Relaxed structures: Sr3Ti2O7

One point defect at a time was put into Sr3Ti2O7: O vacancy (site 3 of 3); Sr vacancy (12-fold site); Ti vacancy. The perfect cell has 24 atoms. Its lattice was held, and the atoms relaxed.

A neutral O vacancy (site 3 of 3) in Sr3Ti2O7 (I4/mmm), 24-atom cell, spin-polarized, relaxed in PBE (VASP):
23
Lattice="5.5686 0 0 0 0 5.5686 2.7843 -10.2522 0" pbc="T T T"
Sr 5.569 -10.216 0
Ti 2.784 -8.264 0
Sr 5.569 -6.456 0
O 2.784 -6.282 0
O 5.569 -3.995 0
Sr 2.784 -3.779 0
Ti 5.569 -2.037 0
O 5.569 -0.011 0
O 4.18 -8.281 1.4
O 6.957 -8.281 1.4
O 1.407 -2.025 1.408
O 4.161 -2.025 1.408
Sr 2.784 -10.231 2.784
O 5.569 -10.238 2.784
Ti 5.569 -8.169 2.784
Sr 2.784 -6.56 2.784
O 5.569 -6.252 2.784
Sr 5.569 -3.756 2.784
Ti 2.784 -1.838 2.784
O 4.18 -8.281 4.169
O 6.957 -8.281 4.169
O 1.407 -2.025 4.161
O 4.161 -2.025 4.161

A neutral Sr vacancy (12-fold site) in Sr3Ti2O7 (I4/mmm), 24-atom cell, spin-polarized, relaxed in PBE (VASP):
{"group": "Cmmm", "cell": {"a": 5.569, "b": 20.504, "c": 5.569}, "sites": [["O", "2a", 0, 0, 0], ["O", "2c", 0, 0.5, 0.5], ["O", "4i", 0, 0.1935, 0], ["O", "4j", 0, 0.3072, 0.5], ["O", "16r", 0.2449, 0.0976, 0.2548], ["Sr", "2d", 0, 0, 0.5], ["Sr", "4i", 0, 0.319, 0], ["Sr", "4j", 0, 0.1853, 0.5], ["Ti", "4i", 0, 0.0965, 0], ["Ti", "4j", 0, 0.405, 0.5]]}

A neutral Ti vacancy in Sr3Ti2O7 (I4/mmm), 24-atom cell, spin-polarized, relaxed in PBE (VASP):
23
Lattice="5.5686 0 0 0 0 5.5686 2.7843 -10.2522 0" pbc="T T T"
O 2.784 -10.21 0
Ti 2.784 -8.228 0
Sr 5.569 -6.464 0
O 2.784 -6.272 0
O 5.569 -3.985 0
Sr 2.784 -3.705 0
Ti 5.569 -2.017 0
Sr 2.784 -0.121 0
O 1.349 -1.953 1.349
O 4.219 -1.953 1.349
O 4.172 -8.249 1.386
O 6.965 -8.249 1.386
O 5.569 -10.126 2.784
Ti 5.569 -8.276 2.784
Sr 2.784 -6.529 2.784
O 5.569 -6.251 2.784
O 2.784 -4.188 2.784
Sr 5.569 -3.709 2.784
Sr 5.569 -0.132 2.784
O 4.172 -8.249 4.183
O 6.965 -8.249 4.183
O 1.349 -1.953 4.219
O 4.219 -1.953 4.219
